Relaxed structures: ZnCr2O4

In ZnCr2O4, one O atom in 16 was replaced by N, F or P. All runs used one cell of 28 atoms, in which the atoms and the lattice relaxed.

ZnCr2O4 (I41/amd), spin-polarized, relaxed in r2SCAN:
{"group": "I4_1/amd", "origin": 2, "cell": {"a": 5.904, "c": 8.251}, "sites": [["Cr", "8d", 0, 0, 0.5], ["O", "16h", 0, 0.0243, 0.2592], ["Zn", "4a", 0, 0.25, 0.875]]}

N substituting for O in ZnCr2O4 (I41/amd), 1 in 16, spin-polarized, relaxed in r2SCAN:
28
Lattice="0.0147 4.1831 4.1831 0 4.1656 -4.1656 -8.2323 -0.0146 -0.0146" pbc="T T T"
O -3.006 3.022 -3.025
Zn -6.155 2.101 -2.064
O -7.12 5.291 -1.151
O -3.006 1.141 -1.144
O -1.096 3.019 -1.147
Cr -3.092 3.124 -1.042
Cr -5.155 5.277 -1.026
O -5.06 3.238 -0.927
O -3.168 5.105 -0.933
Zn -0.008 4.168 0.002
O -0.952 0.939 0.939
O -3.168 3.232 0.939
O -7.259 7.388 0.935
Cr -7.196 1.019 1.019
O -5.073 5.121 0.955
O -5.222 1.145 1.145
O -7.12 3.015 1.125
Cr -5.155 3.14 1.111
Cr -3.084 5.22 1.054
Cr -1.015 7.301 1.051
O -1.096 5.316 1.15
Zn -2.066 2.085 2.085
N -5.111 2.975 2.975
Cr -7.184 3.111 3.111
Cr -1.015 5.217 3.136
O -0.941 3.231 3.231
O -7.259 5.101 3.223
Zn -4.134 4.165 4.165

F substituting for O in ZnCr2O4 (I41/amd), 1 in 16, spin-polarized, relaxed in r2SCAN:
28
Lattice="-0.019 4.1955 4.1955 0 4.2084 -4.2084 -8.2819 0.0189 0.0189" pbc="T T T"
O -7.334 3.285 -3.244
Cr -1.03 3.153 -3.148
O -1.106 3.047 -1.161
Cr -1.03 1.06 -1.056
Cr -3.111 3.145 -1.063
Cr -5.197 5.182 -1.063
O -7.201 5.403 -1.139
O -5.08 3.17 -1.038
O -3.179 5.141 -0.961
O -7.334 0.964 -0.924
Zn -0.012 4.205 -0.004
Zn -4 0.159 0.159
O -0.973 0.94 0.94
O -3.179 3.248 0.933
O -5.106 5.133 0.925
Cr -5.197 3.145 0.973
Cr -3.122 5.237 1.029
Cr -7.262 1.078 1.078
O -1.121 5.358 1.15
O -3.032 7.239 1.141
O -5.273 1.18 1.18
O -7.201 3.07 1.195
Zn -6.243 6.258 2.05
Zn -2.085 2.092 2.092
O -3.032 5.35 3.03
Cr -7.338 3.177 3.177
F -5.284 3.213 3.213
O -0.991 3.249 3.249

P substituting for O in ZnCr2O4 (I41/amd), 1 in 16, spin-polarized, relaxed in r2SCAN:
28
Lattice="0.0492 4.2382 4.2382 0 4.2266 -4.2266 -8.3373 -0.049 -0.049" pbc="T T T"
O -2.975 3.044 -3.03
O -2.975 1.197 -1.183
O -1.079 3.039 -1.188
O -7.251 5.313 -1.231
O -5.094 3.174 -1.052
Cr -3.086 3.154 -1.072
Cr -5.266 5.208 -1.066
O -3.193 5.129 -0.966
Zn -0.022 4.208 -0.018
Zn -3.899 0.267 0.267
O -0.977 0.93 0.93
O -3.193 3.26 0.902
O -5.124 5.121 0.894
O -7.343 7.446 0.887
Cr -7.31 0.983 0.983
Cr -5.266 3.16 0.981
Cr -3.104 5.265 1.038
O -7.251 2.995 1.086
Cr -0.98 7.382 1.053
O -5.329 1.185 1.185
O -1.096 5.378 1.151
Zn -2.102 2.111 2.111
Zn -6.202 6.291 2.064
Cr -7.364 3.094 3.094
P -5.01 3.181 3.181
O -7.343 5.114 3.22
Cr -0.98 5.28 3.155
O -1.003 3.271 3.271

P substituting for O in ZnCr2O4 (I41/amd), 1 in 16, spin-polarized, relaxed in PBE:
28
Lattice="0.0529 4.2786 4.2786 0 4.2573 -4.2573 -8.3779 -0.0529 -0.0529" pbc="T T T"
O -2.987 3.059 -3.05
O -2.987 1.207 -1.199
O -1.078 3.052 -1.205
O -7.284 5.361 -1.241
O -5.113 3.205 -1.052
Cr -3.097 3.176 -1.081
Cr -5.294 5.255 -1.07
O -3.206 5.16 -0.962
Zn -0.024 4.241 -0.017
Zn -3.935 0.252 0.252
O -0.984 0.932 0.932
O -3.206 3.295 0.903
O -5.149 5.161 0.904
O -7.373 7.515 0.903
Cr -7.347 0.99 0.99
Cr -5.294 3.188 0.998
O -7.284 3.016 1.104
Cr -3.114 5.307 1.05
Cr -0.976 7.444 1.062
O -5.354 1.201 1.201
O -1.094 5.428 1.171
Zn -2.121 2.132 2.132
Zn -6.221 6.349 2.092
Cr -7.378 3.124 3.124
P -5.048 3.198 3.198
Cr -0.976 5.319 3.187
O -1.011 3.309 3.309
O -7.373 5.16 3.258
